Crystal record: CdBe3S3Se (Amm2)

This crystal was built from CdZn3S3Se (Amm2; itself made from ZnS by substitution) by replacing Zn by Be.

Method
The geometry is from r2SCAN (VASP, 450 eV cutoff) under symmetry constraints. Values from PBEsol (VASP) and the machine-learned potential PET-MAD-S 1.6 follow a separate relaxation.

Computing times, on virtual CPUs of a shared Intel Xeon server
Method | k-points | One run
r2SCAN (VASP) | 7×4×4 | not given
r2SCAN (GPAW) | 7×4×4 | 2.6 min on 2 CPUs
PBEsol (VASP) | 7×4×4 | not given
LAK (VASP) | 7×4×4 | not given
PET-MAD-S 1.6 | n/a | under 1 s on 1 CPU
One run is the wall time to compute the 8-atom cell from scratch, at fixed geometry with those k-points, plus any analysis of its bands, orbitals and charges, which differs between methods.

The formation energy's elemental references include the S8 molecule.

Structure
data_CdBe3S3Se
_symmetry_space_group_name_H-M 'Amm2'
_symmetry_Int_Tables_number 38
_cell_length_a 3.626
_cell_length_b 7.463
_cell_length_c 10.544
_cell_angle_alpha 90
_cell_angle_beta 90
_cell_angle_gamma 90
loop_
_atom_site_label
_atom_site_fract_x
_atom_site_fract_y
_atom_site_fract_z
S1 0 0 0.1281
S2 0.5 0.2777 0.3645
Be1 0 0.2492 0.254
Be2 0.5 0 0.0015
Se1 0 0 0.6496
Cd1 0.5 0 0.4838

Cd has 2 S at 2.42 and 2 Se at 2.52 Å.

Stability
At 0 K, PET-MAD-S 1.6 finds no imaginary vibration in a supercell of 64 atoms.

Properties
Band gap (eV): r2SCAN gives 2.03, PBEsol gives 1.40
Formation energy (eV/atom): r2SCAN gives −0.898, PBEsol gives −0.767, PET-MAD-S 1.6 gives −0.931
Volume per atom (Å³): r2SCAN gives 17.83, PBEsol gives 17.43, PET-MAD-S 1.6 gives 17.76
Bulk modulus (GPa): PET-MAD-S 1.6 gives 77
Harmonic-mean electron mass (m_e): r2SCAN gives 0.394, PBEsol gives 0.384
Harmonic-mean hole mass (m_e): r2SCAN gives 0.49, PBEsol gives 0.44

In r2SCAN the gap is indirect; the valence edge is mainly Se p.